Crystal record: Ba3Mg2Hf3As10 (Amm2)

This crystal was derived from Ba3Mg2Zr3Sb10 (Amm2; itself made from MgLa3Bi5 by substitution) by replacing Zr by Hf, then replacing Sb by As.

Method
We optimised the atoms and lattice with plane-wave PBE in VASP, keeping the symmetry. For comparison we relaxed it with the machine-learned potential PET-OMat-S.

Computing times, on virtual CPUs of a shared server
Method | k-points | One run
PBE (VASP) | 5×4×4 | 3.5 min on 4 CPUs
r2SCAN+rVV10 (VASP) | 5×4×4 | 6.8 min on 8 CPUs
PET-OMat-S | n/a | under 1 s on 1 CPU
One run is the wall time to compute the 18-atom cell from scratch, at fixed geometry with those k-points, plus any analysis of its bands, orbitals and charges, which differs between methods.

An atom moved by 0.9 Å as the cell relaxed, so its bonds may not be those that it was built with. A machine-learned potential finds that this structure, once disturbed, distorts and gains at least 107 meV per atom. The density of states is a broadened average over interpolated bands, and can be 20% or more from the value at the Fermi level itself.

Structure
The crystal is orthorhombic, Amm2 (No. 38), with a = 6.343 Å, b = 15.811 Å, c = 9.000 Å. Its sites are Mg 4c (0.250, 0, 0.026); Hf 2a (0, 0, 0.336), 4e (1/2, 0.1675, 0.211); As 4e (1/2, 0.3750, 0.414), 8f (0.310, 0.2039, 0.490), 2b (1/2, 0, 0.281), 4d (0, 0.1271, 0.152), 2a (0, 0, 0.620); Ba 4d (0, 0.3227, 0.287), 2b (1/2, 0, 0.628).

Properties
Property | PBE | PET-OMat-S
Formation energy (eV/atom) | −0.597 | −0.575
Volume per atom (Å³) | 25.07 | 25.05
Density of states within 0.4 eV of E_F (states/eV per atom) | 0.33 | n/a

It has no band gap in PBE, and the states at the Fermi level are mainly As p and Hf d.

Stability
At 0 K, PET-OMat-S finds it unstable, with imaginary vibration at the zone centre (down to 95i cm⁻¹).